Relaxed structures: Cu2SiO3

Films of Cu2SiO3 with (110) faces were cut to different thicknesses. Each has the bulk's composition, and bare surfaces. Indices refer to the conventional cell of the ordered crystal (Cmc21). The in-plane lattice was held at the bulk's, and all atoms relaxed.

Cu2SiO3 (Cmc21), relaxed in HSE06:
{"group": "Cmc2_1", "cell": {"a": 10.552, "b": 5.551, "c": 5.186}, "sites": [["Cu", "8b", 0.2336, 0.0815, 0.4358], ["O", "4a", 0, 0.4335, 0.2787], ["O", "8b", 0.1303, 0.1928, 0.9323], ["Si", "4a", 0, 0.3393, 0.9799]]}

The (110) surface of Cu2SiO3 (Cmc21), 4.7 Å film, relaxed in HSE06:
12
Lattice="5.1852 0 0 0 5.9554 0 0 0 17.2428" pbc="T T F"
O 3.093 3.837 6.626
Cu 2.755 2.11 6.937
O 2.19 0.408 7.175
Si 2.819 4.968 7.695
Cu 0.382 0.893 7.78
O 4.29 5.335 8.434
O 1.697 4.371 8.809
Cu 2.974 2.858 9.462
Si 0.227 4.738 9.547
O 4.782 3.343 10.068
Cu 0.163 1.64 10.306
O 0.5 5.869 10.617

The (110) surface of Cu2SiO3 (Cmc21), 4.7 Å film, relaxed in PBEsol:
12
Lattice="5.0287 0 0 0 6.0111 0 0 0 17.2428" pbc="T T F"
O 2.905 3.779 6.63
Cu 2.577 2.058 6.931
O 2.062 0.328 7.08
Si 2.731 4.972 7.69
Cu 0.555 1.113 8.084
O 4.23 5.362 8.327
O 1.716 4.435 8.916
Cu 3.07 2.673 9.159
Si 0.216 4.825 9.553
O 4.576 3.458 10.163
Cu 0.063 1.728 10.311
O 0.391 0.007 10.613

The (110) surface of Cu2SiO3 (Cmc21), 4.7 Å film, relaxed in r2SCAN:
12
Lattice="5.051 0 0 0 6.0178 0 0 0 17.2428" pbc="T T F"
O 2.927 3.789 6.654
Cu 2.607 2.063 6.946
O 2.092 0.331 7.096
Si 2.745 4.985 7.695
Cu 0.519 1.124 8.033
O 4.237 5.355 8.344
O 1.712 4.453 8.899
Cu 3.045 2.666 9.21
Si 0.219 4.823 9.548
O 4.617 3.459 10.147
Cu 0.081 1.727 10.297
O 0.401 0.001 10.588

The (110) surface of Cu2SiO3 (Cmc21), 14.0 Å film, relaxed in HSE06:
36
Lattice="5.1852 0 0 0 5.9554 0 0 0 26.5808" pbc="T T F"
O 2.466 4.424 6.284
Cu 2.384 2.666 6.636
O 1.88 0.975 7.168
Si 2.415 5.429 7.5
Cu 0.521 1.975 8.076
O 3.918 5.511 8.202
O 1.367 4.895 8.703
O 4.652 3.156 9.229
Si 4.987 4.772 9.186
Cu 2.559 2.876 9.268
Cu 4.759 1.506 10.306
O 4.847 5.544 10.602
O 2.12 2.243 11.118
Cu 2.182 0.391 11.525
O 2.19 4.669 12.385
Cu 4.802 5.842 12.445
Si 2.385 3.065 12.491
O 3.931 2.784 12.958
O 1.338 2.513 13.623
Si 4.977 2.232 14.09
Cu 2.209 5.41 14.135
O 4.783 0.629 14.195
Cu 4.775 4.906 15.056
O 4.713 3.054 15.463
O 2.254 5.708 15.979
Cu 2.166 3.791 16.275
Cu 5.152 2.422 17.313
Si 2.395 0.525 17.395
O 2.059 2.142 17.352
O 3.96 0.402 17.878
O 1.326 5.742 18.379
Cu 3.113 3.322 18.505
Si 5.007 5.824 19.081
O 4.473 4.322 19.412
Cu 4.977 2.632 19.945
O 5.059 0.873 20.296

The (110) surface of Cu2SiO3 (Cmc21), 14.0 Å film, relaxed in PBEsol:
36
Lattice="5.0287 0 0 0 6.0111 0 0 0 26.5808" pbc="T T F"
O 2.358 4.091 6.497
Cu 2.326 2.355 6.908
O 1.803 0.632 7.28
Si 2.386 5.156 7.684
Cu 0.544 1.641 8.316
O 3.936 5.276 8.268
O 1.448 4.688 8.997
Cu 2.585 2.463 9.385
O 4.555 2.891 9.395
Si 4.886 4.529 9.372
Cu 4.566 1.205 10.476
O 4.585 5.297 10.778
O 1.865 2.209 11.185
Cu 2.048 0.378 11.543
O 2.06 4.682 12.338
Si 2.29 3.078 12.502
Cu 4.604 5.821 12.564
O 3.879 2.798 12.826
O 1.364 2.549 13.755
Cu 2.089 5.537 14.017
Si 4.804 2.269 14.078
O 4.574 0.665 14.243
Cu 4.562 4.969 15.038
O 4.38 3.138 15.396
O 2.071 0.049 15.803
Cu 2.051 4.141 16.105
Si 2.371 0.818 17.209
O 2.041 2.455 17.185
Cu 0.07 2.884 17.195
O 3.962 0.659 17.583
O 1.422 0.071 18.313
Cu 3.059 3.706 18.265
Si 4.9 0.191 18.897
O 4.317 4.715 19.301
Cu 4.841 2.992 19.673
O 4.872 1.256 20.084

The (110) surface of Cu2SiO3 (Cmc21), 14.0 Å film, relaxed in r2SCAN:
36
Lattice="5.051 0 0 0 6.0178 0 0 0 26.5808" pbc="T T F"
O 2.376 4.116 6.479
Cu 2.334 2.37 6.858
O 1.814 0.647 7.243
Si 2.381 5.184 7.652
Cu 0.526 1.677 8.257
O 3.911 5.295 8.269
O 1.414 4.72 8.932
Cu 2.574 2.469 9.337
Si 4.892 4.557 9.343
O 4.57 2.931 9.376
Cu 4.62 1.242 10.446
O 4.636 5.332 10.744
O 1.924 2.211 11.179
Cu 2.073 0.366 11.537
O 2.09 4.677 12.347
Si 2.307 3.079 12.498
Cu 4.634 5.833 12.544
O 3.881 2.8 12.859
O 1.355 2.552 13.722
Cu 2.108 5.537 14.036
Si 4.833 2.274 14.083
O 4.616 0.676 14.234
Cu 4.598 4.987 15.044
O 4.45 3.142 15.402
O 2.111 0.021 15.837
Cu 2.094 4.111 16.135
Si 2.366 0.796 17.238
O 2.044 2.422 17.205
Cu 0.049 2.884 17.244
O 3.939 0.633 17.649
O 1.386 0.058 18.312
Cu 3.052 3.676 18.324
Si 4.906 0.168 18.929
O 4.34 4.706 19.338
Cu 4.86 2.983 19.723
O 4.902 1.237 20.102
